Relaxed structures: Ru2Ni

In Ru2Ni, every Ni atom was replaced by Co or Pt. Each began in the structure of Ru2Ni, and the atoms and the lattice relaxed within its symmetry.

Ru2Ni (P-62m), relaxed in r2SCAN (our DFT code):
{"group": "P-62m", "cell": {"a": 4.584, "c": 4.154}, "sites": [["Ni", "2d", "1/3", "2/3", 0.5], ["Ru", "1b", 0, 0, 0.5], ["Ru", "3f", 0, 0.3405, 0]]}

Ru2Ni (P-62m), relaxed in vdW-DF2 (VASP):
{"group": "P-62m", "cell": {"a": 4.742, "c": 4.293}, "sites": [["Ni", "2d", "1/3", "2/3", 0.5], ["Ru", "1b", 0, 0, 0.5], ["Ru", "3f", 0, 0.3401, 0]]}

Ru2Ni (P-62m), relaxed in LDA (Quantum ESPRESSO):
{"group": "P-62m", "cell": {"a": 4.532, "c": 4.11}, "sites": [["Ni", "2d", "1/3", "2/3", 0.5], ["Ru", "1b", 0, 0, 0.5], ["Ru", "3f", 0, 0.3404, 0]]}

Ru2Ni (P-62m), relaxed in r2SCAN+rVV10 (our DFT code):
{"group": "P-62m", "cell": {"a": 4.571, "c": 4.144}, "sites": [["Ni", "2d", "1/3", "2/3", 0.5], ["Ru", "1b", 0, 0, 0.5], ["Ru", "3f", 0, 0.3406, 0]]}

Ru2Co (P-62m), relaxed in r2SCAN (our DFT code):
{"group": "P-62m", "cell": {"a": 4.561, "c": 4.141}, "sites": [["Co", "2d", "1/3", "2/3", 0.5], ["Ru", "1b", 0, 0, 0.5], ["Ru", "3f", 0, 0.3426, 0]]}

Ru2Co (P-62m), relaxed in vdW-DF2 (VASP):
{"group": "P-62m", "cell": {"a": 4.714, "c": 4.271}, "sites": [["Co", "2d", "1/3", "2/3", 0.5], ["Ru", "1b", 0, 0, 0.5], ["Ru", "3f", 0, 0.3434, 0]]}

Ru2Co (P-62m), relaxed in LDA (Quantum ESPRESSO):
{"group": "P-62m", "cell": {"a": 4.51, "c": 4.096}, "sites": [["Co", "2d", "1/3", "2/3", 0.5], ["Ru", "1b", 0, 0, 0.5], ["Ru", "3f", 0, 0.3424, 0]]}

Ru2Co (P-62m), relaxed in r2SCAN+rVV10 (our DFT code):
{"group": "P-62m", "cell": {"a": 4.548, "c": 4.131}, "sites": [["Co", "2d", "1/3", "2/3", 0.5], ["Ru", "1b", 0, 0, 0.5], ["Ru", "3f", 0, 0.3426, 0]]}

Ru2Pt (P-62m), relaxed in r2SCAN (our DFT code):
{"group": "P-62m", "cell": {"a": 4.735, "c": 4.351}, "sites": [["Pt", "2d", "1/3", "2/3", 0.5], ["Ru", "1b", 0, 0, 0.5], ["Ru", "3f", 0, 0.3277, 0]]}

Ru2Pt (P-62m), relaxed in vdW-DF2 (VASP):
{"group": "P-62m", "cell": {"a": 4.911, "c": 4.498}, "sites": [["Pt", "2d", "1/3", "2/3", 0.5], ["Ru", "1b", 0, 0, 0.5], ["Ru", "3f", 0, 0.3253, 0]]}

Ru2Pt (P-62m), relaxed in LDA (Quantum ESPRESSO):
{"group": "P-62m", "cell": {"a": 4.681, "c": 4.306}, "sites": [["Pt", "2d", "1/3", "2/3", 0.5], ["Ru", "1b", 0, 0, 0.5], ["Ru", "3f", 0, 0.3282, 0]]}

Ru2Pt (P-62m), relaxed in r2SCAN+rVV10 (our DFT code):
{"group": "P-62m", "cell": {"a": 4.72, "c": 4.34}, "sites": [["Pt", "2d", "1/3", "2/3", 0.5], ["Ru", "1b", 0, 0, 0.5], ["Ru", "3f", 0, 0.3279, 0]]}

Ru2Pt (P-62m), held on the lattice of Ru2Ni, relaxed in r2SCAN (our DFT code):
{"group": "P-62m", "cell": {"a": 4.584, "c": 4.154}, "sites": [["Pt", "2d", "1/3", "2/3", 0.5], ["Ru", "1b", 0, 0, 0.5], ["Ru", "3f", 0, 0.3282, 0]]}

Ru2Pt (P-62m), held on the lattice of Ru2Ni, relaxed in PBEsol (our DFT code):
{"group": "P-62m", "cell": {"a": 4.564, "c": 4.143}, "sites": [["Pt", "2d", "1/3", "2/3", 0.5], ["Ru", "1b", 0, 0, 0.5], ["Ru", "3f", 0, 0.3286, 0]]}

Ru2Pt (P-62m), held on the lattice of Ru2Ni, relaxed in vdW-DF2 (VASP):
{"group": "P-62m", "cell": {"a": 4.742, "c": 4.293}, "sites": [["Pt", "2d", "1/3", "2/3", 0.5], ["Ru", "1b", 0, 0, 0.5], ["Ru", "3f", 0, 0.3271, 0]]}

Ru2Pt (P-62m), held on the lattice of Ru2Ni, relaxed in LDA (Quantum ESPRESSO):
{"group": "P-62m", "cell": {"a": 4.532, "c": 4.11}, "sites": [["Pt", "2d", "1/3", "2/3", 0.5], ["Ru", "1b", 0, 0, 0.5], ["Ru", "3f", 0, 0.3285, 0]]}

Ru2Pt (P-62m), held on the lattice of Ru2Ni, relaxed in r2SCAN+rVV10 (our DFT code):
{"group": "P-62m", "cell": {"a": 4.571, "c": 4.144}, "sites": [["Pt", "2d", "1/3", "2/3", 0.5], ["Ru", "1b", 0, 0, 0.5], ["Ru", "3f", 0, 0.3283, 0]]}
